Crystal record: Cd3GaN (Pm-3m)

Cd3GaN was built from Mn3GaN (Pm-3m) by replacing Mn by Co, then replacing Co by Cd.

The geometry is from PBEsol (VASP, 520 eV cutoff) under symmetry constraints. Values from the machine-learned potential PET-OMat-S and LAK (VASP) follow a separate relaxation.

Computing times, on virtual CPUs of a shared server
Method | k-points | One run
PBEsol (VASP) | 11×11×11 | 80 s on 1 CPU
LAK (VASP) | 11×11×11 | 2.6 min on 6 CPUs
PET-OMat-S | n/a | under 1 s on 1 CPU
One run is the wall time to compute the 5-atom cell from scratch, at fixed geometry with those k-points, plus any analysis of its bands, orbitals and charges, which differs between methods.

A machine-learned potential finds that this structure, once disturbed, distorts and gains at least 128 meV per atom. The density of states is a broadened average over interpolated bands, and can be 20% or more from the value at the Fermi level itself.

Cubic, Pm-3m (No. 221), with a = 4.561 Å
N 1b (1/2, 1/2, 1/2)
Cd 3c (0, 1/2, 1/2)
Ga 1a (0, 0, 0)

At 0 K, PBEsol finds it unstable, with imaginary vibration at the zone centre (down to 36i cm⁻¹). In PBEsol it is unstable against its elements.

Property | Method and value
Formation energy (eV/atom) | PBEsol gives 0.488, PET-OMat-S gives 0.454
Volume per atom (Å³) | PBEsol gives 18.97, PET-OMat-S gives 20.20, LAK gives 20.60
Bulk modulus (GPa) | PET-OMat-S gives 64
Density of states at E_F (states/eV per atom) | PBEsol gives 0.60, LAK gives 0.54
Shear modulus (GPa) | PET-OMat-S gives 9
Debye temperature from elasticity (K) | PET-OMat-S gives 145
Highest phonon at Γ (cm⁻¹) | PBEsol gives 375, PET-OMat-S gives 325

It has no band gap in PBEsol.